Relaxed structures: MgGeO3

The amount of Co in MgGeO3 was varied, by putting it in place of one Mg atom in cells of 40 and 20 atoms. In each cell the atoms and the lattice relaxed.

Co substituting for Mg in MgGeO3 (R-3), 12.5% Co, spin-polarized, relaxed in HSE06:
{"group": "R3", "cell": {"a": 9.876, "c": 13.769}, "sites": [["Co", "3a", 0, 0, 0.1385], ["Ge", "3a", 0, 0, 0.3462], ["Ge", "3a", 0, 0, 0.6539], ["Ge", "9b", 0.0007, 0.5009, 0.3456], ["Ge", "9b", 0.1666, 0.3334, 0.9875], ["Mg", "3a", 0, 0, 0.8587], ["Mg", "9b", 0.0002, 0.5001, 0.141], ["Mg", "9b", 0.0014, 0.5006, 0.8587], ["O", "9b", 0.0083, 0.1894, 0.077], ["O", "9b", 0.0086, 0.6883, 0.0771], ["O", "9b", 0.0127, 0.1578, 0.7435], ["O", "9b", 0.0211, 0.8458, 0.5896], ["O", "9b", 0.0215, 0.3462, 0.5897], ["O", "9b", 0.1541, 0.6753, 0.5899], ["O", "9b", 0.1582, 0.1462, 0.2574], ["O", "9b", 0.1754, 0.0216, 0.4106]]}

Co substituting for Mg in MgGeO3 (R-3), 12.5% Co, spin-polarized, relaxed in PBEsol:
{"group": "R3", "cell": {"a": 9.922, "c": 13.777}, "sites": [["Co", "3a", 0, 0, 0.139], ["Ge", "3a", 0, 0, 0.3465], ["Ge", "3a", 0, 0, 0.6534], ["Ge", "9b", 0.0001, 0.5, 0.6536], ["Ge", "9b", 0.0005, 0.5012, 0.3462], ["Mg", "3a", 0, 0, 0.8589], ["Mg", "9b", 0.0003, 0.5001, 0.1411], ["Mg", "9b", 0.0026, 0.5013, 0.8586], ["O", "9b", 0.0083, 0.1873, 0.0777], ["O", "9b", 0.0094, 0.6883, 0.0776], ["O", "9b", 0.0127, 0.1576, 0.7443], ["O", "9b", 0.0209, 0.8452, 0.5889], ["O", "9b", 0.0218, 0.3459, 0.5892], ["O", "9b", 0.154, 0.6757, 0.589], ["O", "9b", 0.1574, 0.1453, 0.2564], ["O", "9b", 0.1762, 0.0218, 0.4113]]}

Co substituting for Mg in MgGeO3 (R-3), 12.5% Co, spin-polarized, relaxed in r2SCAN:
{"group": "R3", "cell": {"a": 9.889, "c": 13.762}, "sites": [["Co", "3a", 0, 0, 0.1385], ["Ge", "3a", 0, 0, 0.3463], ["Ge", "3a", 0, 0, 0.6536], ["Ge", "9b", 0.0007, 0.501, 0.346], ["Ge", "9b", 0.1666, 0.3334, 0.9871], ["Mg", "3a", 0, 0, 0.8584], ["Mg", "9b", 0.0002, 0.5001, 0.1414], ["Mg", "9b", 0.0018, 0.5008, 0.8583], ["O", "9b", 0.0083, 0.1889, 0.0774], ["O", "9b", 0.0087, 0.688, 0.0775], ["O", "9b", 0.0125, 0.1577, 0.7439], ["O", "9b", 0.0208, 0.8454, 0.5893], ["O", "9b", 0.0214, 0.3459, 0.5894], ["O", "9b", 0.1543, 0.6754, 0.5896], ["O", "9b", 0.1581, 0.1463, 0.257], ["O", "9b", 0.1755, 0.0214, 0.4109]]}

Co substituting for Mg in MgGeO3 (R-3), 25% Co, spin-polarized, relaxed in HSE06:
20
Lattice="-2.4701 4.2783 0 2.4701 4.2783 0 -2.4701 1.4261 -9.1913" pbc="T T T"
Ge -2.47 4.278 -9.029
O -0.841 4.106 -8.148
O -3.135 5.775 -8.148
O -0.963 7.232 -8.148
Mg 0 5.704 -7.241
Co -2.47 7.131 -6.51
O -1.828 2.778 -5.65
O -1.492 5.584 -5.65
O -1.62 8.751 -5.65
Ge -2.47 4.278 -4.76
Ge 0 5.704 -4.412
O -0.842 1.244 -3.534
O -0.972 4.386 -3.534
O -0.656 7.205 -3.534
Mg 0 2.852 -2.646
Mg -2.47 4.278 -1.937
O -1.497 2.739 -1.07
O 0.65 4.206 -1.07
O -1.623 5.891 -1.07
Ge 0 5.704 -0.173

Co substituting for Mg in MgGeO3 (R-3), 25% Co, spin-polarized, relaxed in PBEsol:
20
Lattice="-2.4801 4.2957 0 2.4801 4.2957 0 -2.4801 1.4319 -9.1856" pbc="T T T"
Ge -2.48 4.296 -9.012
O -0.838 4.12 -8.126
O -3.149 5.806 -8.126
O -0.973 7.257 -8.126
Mg 0 5.728 -7.225
Co -2.48 7.16 -6.517
O -1.811 2.785 -5.661
O -1.506 5.631 -5.661
O -1.643 8.767 -5.661
Ge -2.48 4.296 -4.774
Ge 0 5.728 -4.402
O -0.843 1.244 -3.525
O -0.981 4.404 -3.525
O -0.656 7.239 -3.525
Mg 0 2.864 -2.651
Mg -2.48 4.296 -1.937
O -1.5 2.752 -1.077
O 0.654 4.219 -1.077
O -1.633 5.916 -1.077
Ge 0 5.728 -0.175

Co substituting for Mg in MgGeO3 (R-3), 25% Co, spin-polarized, relaxed in r2SCAN:
20
Lattice="-2.4732 4.2837 0 2.4732 4.2837 0 -2.4732 1.4279 -9.1825" pbc="T T T"
Ge -2.473 4.284 -9.015
O -0.84 4.113 -8.134
O -3.142 5.783 -8.134
O -0.964 7.238 -8.134
Mg 0 5.712 -7.227
Co -2.473 7.139 -6.505
O -1.825 2.781 -5.652
O -1.496 5.596 -5.652
O -1.626 8.758 -5.652
Ge -2.473 4.284 -4.763
Ge 0 5.712 -4.403
O -0.841 1.247 -3.528
O -0.973 4.389 -3.528
O -0.66 7.215 -3.528
Mg 0 2.856 -2.639
Mg -2.473 4.284 -1.94
O -1.5 2.744 -1.073
O 0.653 4.211 -1.073
O -1.627 5.896 -1.073
Ge 0 5.712 -0.174
